Tetragonal SnIn2Se2Te2 from first principles

SnIn2Se2Te2 was derived from SnSb2Se2Te2 (I-4m2; itself made from GeSb2Te4 by substitution) by replacing Sb by In.

Method
VASP relaxed the cell in r2SCAN, with PBE PAW potentials (Se, In_d, Sn_d, Te), a 450 eV cutoff, Gaussian smearing of 0.1 eV. A copy was also relaxed with PBEsol (VASP) and the machine-learned potential PET-OMat-S.

Computing times, on virtual CPUs of a shared Intel Xeon server
Method | k-points | One run
r2SCAN (VASP) | 9×9×9 | not given
r2SCAN (GPAW) | 9×9×9 | 4.5 min on 8 CPUs
PBEsol (VASP) | 9×9×9 | not given
MN15-L (VASP) | 9×9×9 | not given
HSE06 (VASP) | 5×5×5 | not given
PET-OMat-S | n/a | under 1 s on 1 CPU
One run is the wall time to compute the 7-atom cell from scratch, at fixed geometry with those k-points, plus any analysis of its bands, orbitals and charges, which differs between methods.

A machine-learned potential finds that this structure, once disturbed, distorts and gains at least 99 meV per atom. In a related crystal, the density of states at E_F still moved on a denser k-mesh. The density of states is a broadened average over interpolated bands, and can be 20% or more from the value at the Fermi level itself.

Structure
The crystal is tetragonal (I-4m2). Its primitive cell in JSON:
{"lattice_angstrom": [[-3.0471, 3.0471, 5.5155], [3.0471, -3.0471, 5.5155], [3.0471, 3.0471, -5.5155]], "species": ["Se", "Se", "Sn", "In", "In", "Te", "Te"], "fractional": [[0.2538, 0.2538, 0.0], [0.7462, 0.7462, 0.0], [0.0, 0.0, 0.0], [0.5, 0.5, 0.0], [0.25, 0.75, 0.5], [0.5087, 0.0087, 0.5], [0.9913, 0.4913, 0.5]]}

Stability
At 0 K, PET-OMat-S finds it unstable, with imaginary vibration at the zone centre (down to 95i cm⁻¹).

Properties
Formation energy (eV/atom): r2SCAN gives −0.340, PBEsol gives −0.249, PET-OMat-S gives −0.271
Volume per atom (Å³): r2SCAN gives 29.26, PBEsol gives 28.19, PET-OMat-S gives 30.35
Density of states at E_F (states/eV per atom): r2SCAN gives 0.28, PBEsol gives 0.31

It has no band gap in r2SCAN.